Relaxed structures: MgMnAu2

In MgMnAu2, one Mg atom in 8 was replaced by Zn or Ag. All runs used one cell of 32 atoms, in which the atoms and the lattice relaxed.

MgMnAu2 (P4/mmm), spin-polarized, relaxed in PBEsol:
{"group": "P4/mmm", "cell": {"a": 3.206, "c": 6.421}, "sites": [["Au", "2h", 0.5, 0.5, 0.2633], ["Mg", "1a", 0, 0, 0], ["Mn", "1b", 0, 0, 0.5]]}

MgMnAu2 (P4/mmm), spin-polarized, relaxed in r2SCAN:
{"group": "P4/mmm", "cell": {"a": 3.241, "c": 6.487}, "sites": [["Au", "2h", 0.5, 0.5, 0.2578], ["Mg", "1a", 0, 0, 0], ["Mn", "1b", 0, 0, 0.5]]}

Zn substituting for Mg in MgMnAu2 (P4/mmm), 1 in 8, spin-polarized, relaxed in PBEsol:
{"group": "I4/mmm", "cell": {"a": 9.035, "c": 12.824}, "sites": [["Au", "16n", 0, 0.2467, 0.1297], ["Au", "16n", 0, 0.2507, 0.3685], ["Mg", "2b", 0, 0, 0.5], ["Mg", "4c", 0, 0.5, 0], ["Mg", "8h", 0.2496, 0.2496, 0], ["Mn", "4d", 0, 0.5, 0.25], ["Mn", "4e", 0, 0, 0.2511], ["Mn", "8f", 0.25, 0.25, 0.25], ["Zn", "2a", 0, 0, 0]]}

Zn substituting for Mg in MgMnAu2 (P4/mmm), 1 in 8, spin-polarized, relaxed in r2SCAN:
{"group": "I4/mmm", "cell": {"a": 9.132, "c": 12.972}, "sites": [["Au", "16n", 0, 0.2467, 0.1272], ["Au", "16n", 0, 0.2506, 0.3713], ["Mg", "2b", 0, 0, 0.5], ["Mg", "4c", 0, 0.5, 0], ["Mg", "8h", 0.2497, 0.2497, 0], ["Mn", "4d", 0, 0.5, 0.25], ["Mn", "4e", 0, 0, 0.2509], ["Mn", "8f", 0.25, 0.25, 0.25], ["Zn", "2a", 0, 0, 0]]}

Ag substituting for Mg in MgMnAu2 (P4/mmm), 1 in 8, spin-polarized, relaxed in PBEsol:
{"group": "I4/mmm", "cell": {"a": 9.024, "c": 12.939}, "sites": [["Ag", "2a", 0, 0, 0], ["Au", "16n", 0, 0.2493, 0.3704], ["Au", "16n", 0, 0.2532, 0.1341], ["Mg", "2b", 0, 0, 0.5], ["Mg", "4c", 0, 0.5, 0], ["Mg", "8h", 0.2455, 0.2455, 0], ["Mn", "4d", 0, 0.5, 0.25], ["Mn", "4e", 0, 0, 0.2492], ["Mn", "8f", 0.25, 0.25, 0.25]]}

Ag substituting for Mg in MgMnAu2 (P4/mmm), 1 in 8, spin-polarized, relaxed in r2SCAN:
{"group": "I4/mmm", "cell": {"a": 9.148, "c": 13.011}, "sites": [["Ag", "2a", 0, 0, 0], ["Au", "16n", 0, 0.2488, 0.373], ["Au", "16n", 0, 0.2543, 0.1318], ["Mg", "2b", 0, 0, 0.5], ["Mg", "4c", 0, 0.5, 0], ["Mg", "8h", 0.246, 0.246, 0], ["Mn", "4d", 0, 0.5, 0.25], ["Mn", "4e", 0, 0, 0.2485], ["Mn", "8f", 0.25, 0.25, 0.25]]}
